Relaxed structures: LaSi2NbO8

In LaSi2NbO8, every La atom was replaced by Sc, Y or Lu. Each began in the structure of LaSi2NbO8, and the atoms and the lattice relaxed within its symmetry.

LaSi2NbO8 (I-4m2), relaxed in r2SCAN (our DFT code):
{"group": "I-4m2", "cell": {"a": 6.897, "c": 5.99}, "sites": [["La", "2a", 0, 0, 0], ["Nb", "2c", 0, 0.5, 0.25], ["O", "8i", 0, 0.1968, 0.3427], ["O", "8i", 0, 0.3344, 0.9429], ["Si", "2b", 0, 0, 0.5], ["Si", "2d", 0, 0.5, 0.75]]}

LaSi2NbO8 (I-4m2), relaxed in LDA (VASP):
{"group": "I-4m2", "cell": {"a": 6.835, "c": 5.979}, "sites": [["La", "2a", 0, 0, 0], ["Nb", "2c", 0, 0.5, 0.25], ["O", "8i", 0, 0.1977, 0.341], ["O", "8i", 0, 0.3327, 0.9433], ["Si", "2b", 0, 0, 0.5], ["Si", "2d", 0, 0.5, 0.75]]}

LaSi2NbO8 (I-4m2), relaxed in TM (VASP):
{"group": "I-4m2", "cell": {"a": 6.897, "c": 6.009}, "sites": [["La", "2a", 0, 0, 0], ["Nb", "2c", 0, 0.5, 0.25], ["O", "8i", 0, 0.1977, 0.3421], ["O", "8i", 0, 0.3331, 0.9429], ["Si", "2b", 0, 0, 0.5], ["Si", "2d", 0, 0.5, 0.75]]}

ScSi2NbO8 (I-4m2), relaxed in r2SCAN (our DFT code):
{"group": "I-4m2", "cell": {"a": 6.491, "c": 5.913}, "sites": [["Nb", "2c", 0, 0.5, 0.25], ["O", "8i", 0, 0.1924, 0.3246], ["O", "8i", 0, 0.3184, 0.9379], ["Sc", "2a", 0, 0, 0], ["Si", "2b", 0, 0, 0.5], ["Si", "2d", 0, 0.5, 0.75]]}

ScSi2NbO8 (I-4m2), relaxed in LDA (VASP):
{"group": "I-4m2", "cell": {"a": 6.46, "c": 5.894}, "sites": [["Nb", "2c", 0, 0.5, 0.25], ["O", "8i", 0, 0.1915, 0.3219], ["O", "8i", 0, 0.3173, 0.9391], ["Sc", "2a", 0, 0, 0], ["Si", "2b", 0, 0, 0.5], ["Si", "2d", 0, 0.5, 0.75]]}

ScSi2NbO8 (I-4m2), relaxed in TM (VASP):
{"group": "I-4m2", "cell": {"a": 6.51, "c": 5.936}, "sites": [["Nb", "2c", 0, 0.5, 0.25], ["O", "8i", 0, 0.1927, 0.324], ["O", "8i", 0, 0.318, 0.9384], ["Sc", "2a", 0, 0, 0], ["Si", "2b", 0, 0, 0.5], ["Si", "2d", 0, 0.5, 0.75]]}

YSi2NbO8 (I-4m2), relaxed in r2SCAN (our DFT code):
{"group": "I-4m2", "cell": {"a": 6.682, "c": 5.942}, "sites": [["Nb", "2c", 0, 0.5, 0.25], ["O", "8i", 0, 0.1942, 0.3319], ["O", "8i", 0, 0.3265, 0.9402], ["Si", "2b", 0, 0, 0.5], ["Si", "2d", 0, 0.5, 0.75], ["Y", "2a", 0, 0, 0]]}

YSi2NbO8 (I-4m2), relaxed in LDA (VASP):
{"group": "I-4m2", "cell": {"a": 6.637, "c": 5.929}, "sites": [["Nb", "2c", 0, 0.5, 0.25], ["O", "8i", 0, 0.1941, 0.3298], ["O", "8i", 0, 0.3251, 0.941], ["Si", "2b", 0, 0, 0.5], ["Si", "2d", 0, 0.5, 0.75], ["Y", "2a", 0, 0, 0]]}

YSi2NbO8 (I-4m2), relaxed in TM (VASP):
{"group": "I-4m2", "cell": {"a": 6.689, "c": 5.966}, "sites": [["Nb", "2c", 0, 0.5, 0.25], ["O", "8i", 0, 0.1948, 0.3314], ["O", "8i", 0, 0.3255, 0.9403], ["Si", "2b", 0, 0, 0.5], ["Si", "2d", 0, 0.5, 0.75], ["Y", "2a", 0, 0, 0]]}

LuSi2NbO8 (I-4m2), relaxed in r2SCAN (our DFT code):
{"group": "I-4m2", "cell": {"a": 6.624, "c": 5.93}, "sites": [["Lu", "2a", 0, 0, 0], ["Nb", "2c", 0, 0.5, 0.25], ["O", "8i", 0, 0.1935, 0.3292], ["O", "8i", 0, 0.3241, 0.9394], ["Si", "2b", 0, 0, 0.5], ["Si", "2d", 0, 0.5, 0.75]]}

LuSi2NbO8 (I-4m2), relaxed in PBEsol (our DFT code):
{"group": "I-4m2", "cell": {"a": 6.62, "c": 5.924}, "sites": [["Lu", "2a", 0, 0, 0], ["Nb", "2c", 0, 0.5, 0.25], ["O", "8i", 0, 0.194, 0.3277], ["O", "8i", 0, 0.3238, 0.9412], ["Si", "2b", 0, 0, 0.5], ["Si", "2d", 0, 0.5, 0.75]]}

LuSi2NbO8 (I-4m2), relaxed in LDA (VASP):
{"group": "I-4m2", "cell": {"a": 6.589, "c": 5.916}, "sites": [["Lu", "2a", 0, 0, 0], ["Nb", "2c", 0, 0.5, 0.25], ["O", "8i", 0, 0.1932, 0.3271], ["O", "8i", 0, 0.3231, 0.9404], ["Si", "2b", 0, 0, 0.5], ["Si", "2d", 0, 0.5, 0.75]]}

LuSi2NbO8 (I-4m2), relaxed in TM (VASP):
{"group": "I-4m2", "cell": {"a": 6.648, "c": 5.956}, "sites": [["Lu", "2a", 0, 0, 0], ["Nb", "2c", 0, 0.5, 0.25], ["O", "8i", 0, 0.194, 0.3289], ["O", "8i", 0, 0.3238, 0.9399], ["Si", "2b", 0, 0, 0.5], ["Si", "2d", 0, 0.5, 0.75]]}

YSi2NbO8 (I-4m2), held on the lattice of LaSi2NbO8, relaxed in r2SCAN (our DFT code):
{"group": "I-4m2", "cell": {"a": 6.897, "c": 5.99}, "sites": [["Nb", "2c", 0, 0.5, 0.25], ["O", "8i", 0, 0.1904, 0.331], ["O", "8i", 0, 0.3305, 0.9425], ["Si", "2b", 0, 0, 0.5], ["Si", "2d", 0, 0.5, 0.75], ["Y", "2a", 0, 0, 0]]}

YSi2NbO8 (I-4m2), held on the lattice of LaSi2NbO8, relaxed in PBEsol (our DFT code):
{"group": "I-4m2", "cell": {"a": 6.879, "c": 5.979}, "sites": [["Nb", "2c", 0, 0.5, 0.25], ["O", "8i", 0, 0.1911, 0.3293], ["O", "8i", 0, 0.3298, 0.9443], ["Si", "2b", 0, 0, 0.5], ["Si", "2d", 0, 0.5, 0.75], ["Y", "2a", 0, 0, 0]]}

YSi2NbO8 (I-4m2), held on the lattice of LaSi2NbO8, relaxed in LDA (VASP):
{"group": "I-4m2", "cell": {"a": 6.835, "c": 5.979}, "sites": [["Nb", "2c", 0, 0.5, 0.25], ["O", "8i", 0, 0.1911, 0.329], ["O", "8i", 0, 0.3286, 0.9431], ["Si", "2b", 0, 0, 0.5], ["Si", "2d", 0, 0.5, 0.75], ["Y", "2a", 0, 0, 0]]}

YSi2NbO8 (I-4m2), held on the lattice of LaSi2NbO8, relaxed in TM (VASP):
{"group": "I-4m2", "cell": {"a": 6.897, "c": 6.009}, "sites": [["Nb", "2c", 0, 0.5, 0.25], ["O", "8i", 0, 0.1913, 0.3304], ["O", "8i", 0, 0.3292, 0.9425], ["Si", "2b", 0, 0, 0.5], ["Si", "2d", 0, 0.5, 0.75], ["Y", "2a", 0, 0, 0]]}
